Relaxed structures: TaN

In TaN, one N atom in 18 was replaced by O, P or S. All runs used one cell of 36 atoms, in which the atoms and the lattice relaxed.

O substituting for N in TaN (I41md), 1 in 18, relaxed in r2SCAN:
{"group": "Imm2", "cell": {"a": 8.703, "b": 8.726, "c": 10.236}, "sites": [["N", "2b", 0, 0.5, 0.3352], ["N", "4c", 0.1645, 0, 0.8365], ["N", "4c", 0.1676, 0.5, 0.5855], ["N", "4d", 0, 0.1663, 0.3341], ["N", "4d", 0, 0.3323, 0.0853], ["N", "8e", 0.1668, 0.1666, 0.5855], ["N", "8e", 0.1669, 0.3333, 0.8349], ["O", "2a", 0, 0, 0.0881], ["Ta", "2a", 0, 0, 0.6661], ["Ta", "2b", 0, 0.5, 0.9167], ["Ta", "4c", 0.1661, 0, 0.416], ["Ta", "4c", 0.1666, 0.5, 0.1663], ["Ta", "4d", 0, 0.1689, 0.9141], ["Ta", "4d", 0, 0.3335, 0.6663], ["Ta", "8e", 0.1671, 0.3336, 0.4167], ["Ta", "8e", 0.1685, 0.1689, 0.1675]]}

O substituting for N in TaN (I41md), 1 in 18, relaxed in PBEsol:
{"group": "Imm2", "cell": {"a": 8.669, "b": 8.681, "c": 10.188}, "sites": [["N", "2b", 0, 0.5, 0.3353], ["N", "4c", 0.1648, 0, 0.8364], ["N", "4c", 0.1675, 0.5, 0.5854], ["N", "4d", 0, 0.1664, 0.3341], ["N", "4d", 0, 0.3326, 0.0851], ["N", "8e", 0.1668, 0.1666, 0.5854], ["N", "8e", 0.1669, 0.3333, 0.8349], ["O", "2a", 0, 0, 0.0877], ["Ta", "2a", 0, 0, 0.6662], ["Ta", "2b", 0, 0.5, 0.9168], ["Ta", "4c", 0.1662, 0, 0.4162], ["Ta", "4c", 0.1666, 0.5, 0.1664], ["Ta", "4d", 0, 0.1688, 0.9143], ["Ta", "4d", 0, 0.3335, 0.6664], ["Ta", "8e", 0.1671, 0.3336, 0.4168], ["Ta", "8e", 0.1684, 0.1688, 0.1675]]}

P substituting for N in TaN (I41md), 1 in 18, relaxed in r2SCAN:
{"group": "Imm2", "cell": {"a": 8.751, "b": 8.805, "c": 10.333}, "sites": [["N", "2b", 0, 0.5, 0.3369], ["N", "4c", 0.1641, 0.5, 0.5868], ["N", "4c", 0.1668, 0, 0.8312], ["N", "4d", 0, 0.1698, 0.3368], ["N", "4d", 0, 0.3376, 0.086], ["N", "8e", 0.1652, 0.1656, 0.5839], ["N", "8e", 0.1673, 0.335, 0.8361], ["P", "2a", 0, 0, 0.0827], ["Ta", "2a", 0, 0, 0.6643], ["Ta", "2b", 0, 0.5, 0.9173], ["Ta", "4c", 0.166, 0, 0.4166], ["Ta", "4c", 0.1665, 0.5, 0.1665], ["Ta", "4d", 0, 0.1718, 0.9082], ["Ta", "4d", 0, 0.3347, 0.6654], ["Ta", "8e", 0.1667, 0.3344, 0.4181], ["Ta", "8e", 0.172, 0.1757, 0.1711]]}

P substituting for N in TaN (I41md), 1 in 18, relaxed in PBEsol:
{"group": "Imm2", "cell": {"a": 8.709, "b": 8.766, "c": 10.287}, "sites": [["N", "2b", 0, 0.5, 0.3368], ["N", "4c", 0.1645, 0.5, 0.5867], ["N", "4c", 0.1667, 0, 0.8315], ["N", "4d", 0, 0.1697, 0.3365], ["N", "4d", 0, 0.3371, 0.0858], ["N", "8e", 0.1649, 0.1654, 0.5837], ["N", "8e", 0.1673, 0.3352, 0.8361], ["P", "2a", 0, 0, 0.0826], ["Ta", "2a", 0, 0, 0.6645], ["Ta", "2b", 0, 0.5, 0.9173], ["Ta", "4c", 0.1659, 0, 0.4165], ["Ta", "4c", 0.1666, 0.5, 0.1666], ["Ta", "4d", 0, 0.1721, 0.9083], ["Ta", "4d", 0, 0.3346, 0.6656], ["Ta", "8e", 0.1669, 0.3344, 0.4182], ["Ta", "8e", 0.1723, 0.1759, 0.1712]]}

S substituting for N in TaN (I41md), 1 in 18, relaxed in r2SCAN:
{"group": "Imm2", "cell": {"a": 8.745, "b": 8.802, "c": 10.319}, "sites": [["N", "2b", 0, 0.5, 0.3368], ["N", "4c", 0.1649, 0.5, 0.5864], ["N", "4c", 0.1664, 0, 0.8322], ["N", "4d", 0, 0.17, 0.3365], ["N", "4d", 0, 0.3369, 0.0864], ["N", "8e", 0.1656, 0.1657, 0.5843], ["N", "8e", 0.1672, 0.3347, 0.8364], ["S", "2a", 0, 0, 0.0828], ["Ta", "2a", 0, 0, 0.6651], ["Ta", "2b", 0, 0.5, 0.9176], ["Ta", "4c", 0.166, 0, 0.4157], ["Ta", "4c", 0.1665, 0.5, 0.1666], ["Ta", "4d", 0, 0.1721, 0.908], ["Ta", "4d", 0, 0.3347, 0.6655], ["Ta", "8e", 0.1665, 0.3341, 0.4179], ["Ta", "8e", 0.1727, 0.1755, 0.1704]]}

S substituting for N in TaN (I41md), 1 in 18, relaxed in PBEsol:
{"group": "Imm2", "cell": {"a": 8.702, "b": 8.762, "c": 10.272}, "sites": [["N", "2b", 0, 0.5, 0.3367], ["N", "4c", 0.1651, 0.5, 0.5864], ["N", "4c", 0.1665, 0, 0.8324], ["N", "4d", 0, 0.17, 0.3363], ["N", "4d", 0, 0.3366, 0.0862], ["N", "8e", 0.1655, 0.1656, 0.5841], ["N", "8e", 0.1672, 0.3349, 0.8363], ["S", "2a", 0, 0, 0.0827], ["Ta", "2a", 0, 0, 0.6652], ["Ta", "2b", 0, 0.5, 0.9177], ["Ta", "4c", 0.1659, 0, 0.4158], ["Ta", "4c", 0.1665, 0.5, 0.1667], ["Ta", "4d", 0, 0.1722, 0.9081], ["Ta", "4d", 0, 0.3346, 0.6656], ["Ta", "8e", 0.1666, 0.3341, 0.418], ["Ta", "8e", 0.1725, 0.1755, 0.1705]]}
